Relaxed structures: Sc2HfGe2

Films of Sc2HfGe2 with (100) faces were cut to different thicknesses. Each has the bulk's composition, and bare surfaces. Indices refer to the conventional cell of the ordered crystal (P4/mbm). The in-plane lattice was held at the bulk's, and all atoms relaxed.

Sc2HfGe2 (P4/mbm), relaxed in PBEsol:
{"group": "P4/mbm", "cell": {"a": 7.115, "c": 3.759}, "sites": [["Ge", "4h", 0.1334, 0.3666, 0.5], ["Hf", "2b", 0, 0, 0.5], ["Sc", "4g", 0.1697, 0.6697, 0]]}

The (100) surface of Sc2HfGe2 (P4/mbm), 3.6 Å film, relaxed in r2SCAN:
5
Lattice="7.1465 0 0 0 3.8498 0 0 0 15.4143" pbc="T T F"
Sc 4.706 0 6.502
Ge 2.653 1.925 6.83
Hf 0 1.925 7.707
Ge 4.493 1.925 8.585
Sc 2.441 0 8.912

The (100) surface of Sc2HfGe2 (P4/mbm), 3.6 Å film, relaxed in PBEsol:
5
Lattice="7.1147 0 0 0 3.7592 0 0 0 15.4143" pbc="T T F"
Sc 4.737 0 6.507
Ge 2.64 1.88 6.829
Hf 0 1.88 7.707
Ge 4.474 1.88 8.585
Sc 2.378 0 8.907

The (100) surface of Sc2HfGe2 (P4/mbm), 7.1 Å film, relaxed in r2SCAN:
10
Lattice="7.1465 0 0 0 3.8498 0 0 0 18.9717" pbc="T T F"
Sc 4.714 0 6.58
Ge 2.701 1.925 6.839
Hf 0.046 1.925 7.636
Ge 4.485 1.925 8.654
Sc 2.346 0 8.982
Sc 5.92 0 9.989
Ge 0.912 1.925 10.318
Hf 3.62 1.925 11.335
Ge 6.274 1.925 12.132
Sc 1.141 0 12.391

The (100) surface of Sc2HfGe2 (P4/mbm), 7.1 Å film, relaxed in PBEsol:
10
Lattice="7.1147 0 0 0 3.7592 0 0 0 18.9717" pbc="T T F"
Sc 4.72 0 6.577
Ge 2.675 1.88 6.817
Hf 0.039 1.88 7.679
Ge 4.467 1.88 8.637
Sc 2.329 0 8.975
Sc 5.886 0 9.997
Ge 0.909 1.88 10.335
Hf 3.596 1.88 11.293
Ge 6.232 1.88 12.155
Sc 1.163 0 12.395

The (100) surface of Sc2HfGe2 (P4/mbm), 10.7 Å film, relaxed in r2SCAN:
15
Lattice="7.1465 0 0 0 3.8498 0 0 0 22.5291" pbc="T T F"
Sc 4.812 0 6.584
Ge 2.817 1.925 6.809
Hf 0.137 1.925 7.67
Ge 4.59 1.925 8.644
Sc 2.394 0 8.945
Sc 5.991 0 10.025
Ge 0.959 1.925 10.322
Hf 3.573 1.925 11.265
Ge 6.188 1.925 12.207
Sc 1.155 0 12.504
Sc 4.753 0 13.584
Ge 2.557 1.925 13.885
Hf 7.009 1.925 14.859
Ge 4.329 1.925 15.72
Sc 2.334 0 15.945

The (100) surface of Sc2HfGe2 (P4/mbm), 10.7 Å film, relaxed in PBEsol:
15
Lattice="7.1147 0 0 0 3.7592 0 0 0 22.5291" pbc="T T F"
Sc 4.805 0 6.592
Ge 2.777 1.88 6.798
Hf 0.111 1.88 7.703
Ge 4.548 1.88 8.648
Sc 2.37 0 8.942
Sc 5.949 0 10.032
Ge 0.948 1.88 10.334
Hf 3.557 1.88 11.265
Ge 6.166 1.88 12.195
Sc 1.166 0 12.497
Sc 4.745 0 13.587
Ge 2.566 1.88 13.881
Hf 7.004 1.88 14.826
Ge 4.338 1.88 15.731
Sc 2.309 0 15.937

The (100) surface of Sc2HfGe2 (P4/mbm), 14.2 Å film, relaxed in r2SCAN:
20
Lattice="7.1465 0 0 0 3.8498 0 0 0 26.0865" pbc="T T F"
Sc 4.77 0 6.583
Ge 2.776 1.925 6.805
Hf 0.088 1.925 7.666
Ge 4.54 1.925 8.639
Sc 2.35 0 8.94
Sc 5.933 0 10.043
Ge 0.902 1.925 10.291
Hf 3.525 1.925 11.276
Ge 6.124 1.925 12.207
Sc 1.151 0 12.475
Sc 4.724 0 13.611
Ge 2.551 1.925 13.879
Hf 7.098 1.925 14.811
Ge 4.475 1.925 15.795
Sc 2.36 0 16.044
Sc 5.923 0 17.146
Ge 0.967 1.925 17.447
Hf 3.661 1.925 18.421
Ge 6.35 1.925 19.282
Sc 1.197 0 19.504

The (100) surface of Sc2HfGe2 (P4/mbm), 14.2 Å film, relaxed in PBEsol:
20
Lattice="7.1147 0 0 0 3.7592 0 0 0 26.0865" pbc="T T F"
Sc 4.764 0 6.593
Ge 2.739 1.88 6.805
Hf 0.066 1.88 7.703
Ge 4.508 1.88 8.649
Sc 2.331 0 8.942
Sc 5.901 0 10.048
Ge 0.902 1.88 10.32
Hf 3.521 1.88 11.277
Ge 6.124 1.88 12.202
Sc 1.161 0 12.481
Sc 4.718 0 13.605
Ge 2.566 1.88 13.885
Hf 7.078 1.88 14.81
Ge 4.459 1.88 15.766
Sc 2.343 0 16.039
Sc 5.888 0 17.144
Ge 0.951 1.88 17.437
Hf 3.623 1.88 18.383
Ge 6.296 1.88 19.282
Sc 1.206 0 19.494
